Relaxed structures: Pt2GeSi

Biaxial strain was applied to Pt2GeSi in the (001) plane. Positive strain is tensile. Indices refer to the conventional cell of the ordered crystal (Pmn21). The atoms and the rest of the lattice relaxed, so that the only stress is the imposed one.

Pt2GeSi (Pmn21), -3% biaxial strain in the (001) plane, relaxed in PBE (VASP):
{"group": "Pmn2_1", "cell": {"a": 3.546, "b": 5.629, "c": 6.278}, "sites": [["Ge", "2a", 0, 0.4313, 0.0778], ["Pt", "2a", 0, 0.2392, 0.6935], ["Pt", "2a", 0, 0.759, 0.8096], ["Si", "2a", 0, 0.9353, 0.4191]]}

Pt2GeSi (Pmn21), -1.5% biaxial strain in the (001) plane, relaxed in PBE (VASP):
{"group": "Pmn2_1", "cell": {"a": 3.6, "b": 5.716, "c": 6.173}, "sites": [["Ge", "2a", 0, 0.4339, 0.081], ["Pt", "2a", 0, 0.2376, 0.6937], ["Pt", "2a", 0, 0.7597, 0.8081], ["Si", "2a", 0, 0.9343, 0.4172]]}

Pt2GeSi (Pmn21), +1.5% biaxial strain in the (001) plane, relaxed in PBE (VASP):
{"group": "Pmn2_1", "cell": {"a": 3.71, "b": 5.891, "c": 5.987}, "sites": [["Ge", "2a", 0, 0.4376, 0.0869], ["Pt", "2a", 0, 0.2319, 0.6938], ["Pt", "2a", 0, 0.7585, 0.806], ["Si", "2a", 0, 0.9317, 0.4132]]}

Pt2GeSi (Pmn21), +3% biaxial strain in the (001) plane, relaxed in PBE (VASP):
{"group": "Pmn2_1", "cell": {"a": 3.765, "b": 5.978, "c": 5.898}, "sites": [["Ge", "2a", 0, 0.4383, 0.0894], ["Pt", "2a", 0, 0.2274, 0.6936], ["Pt", "2a", 0, 0.7567, 0.8056], ["Si", "2a", 0, 0.9294, 0.4114]]}

Pt2GeSi (Pmn21), +3% biaxial strain in the (001) plane, other dimensions held, relaxed in PBE (VASP):
{"group": "Pmn2_1", "cell": {"a": 3.765, "b": 5.978, "c": 6.078}, "sites": [["Ge", "2a", 0, 0.4388, 0.0865], ["Pt", "2a", 0, 0.2238, 0.6954], ["Pt", "2a", 0, 0.7524, 0.8046], ["Si", "2a", 0, 0.9327, 0.4135]]}
